Computed properties of Li4Ag3 (I4/mmm)

Li4Ag3 was derived from Mg4Ag3 (I4/mmm) by replacing Mg by Li.

VASP relaxed the cell in r2SCAN, with PBE PAW potentials (Li_sv, Ag), a 520 eV cutoff, Gaussian smearing of 0.1 eV. A copy was also relaxed with PBEsol (VASP) and the machine-learned potential PET-OMAD-S.

Computing times, on virtual CPUs of a shared Intel Xeon server
Method | k-points | One run
r2SCAN (VASP) | 10×10×10 | 8.3 min on 2 CPUs
PBEsol (VASP) | 10×10×10 | 98 s on 1 CPU
OFR2 (VASP) | 10×10×10 | 5.1 min on 2 CPUs
PET-OMAD-S | n/a | under 1 s on 1 CPU
One run is the wall time to compute the 7-atom cell from scratch, at fixed geometry with those k-points, plus any analysis of its bands, orbitals and charges, which differs between methods.

The density of states is a broadened average over interpolated bands, and can be 20% or more from the value at the Fermi level itself.

The crystal is tetragonal (I4/mmm). Its primitive cell in POSCAR format:
Li4Ag3
1.0
0 -3.1819 0
-3.1819 0 0
1.591 -1.591 -10.8463
Li Ag
4 3
Direct
0.2902 0.7098 0.4196
0.7098 0.2902 0.5804
0.4294 0.5706 0.1411
0.5706 0.4294 0.8589
0 0 0
0.1411 0.8589 0.7177
0.8589 0.1411 0.2823

Formation energy (eV/atom): r2SCAN gives −0.164, PBEsol gives −0.172, PET-OMAD-S gives −0.168
Volume per atom (Å³): r2SCAN gives 15.69, PBEsol gives 15.30, PET-OMAD-S gives 15.37
Density of states at E_F (states/eV per atom): r2SCAN gives 0.29, PBEsol gives 0.31

It has no band gap in r2SCAN.

At 0 K, PET-OMAD-S finds almost no stiffness against one strain.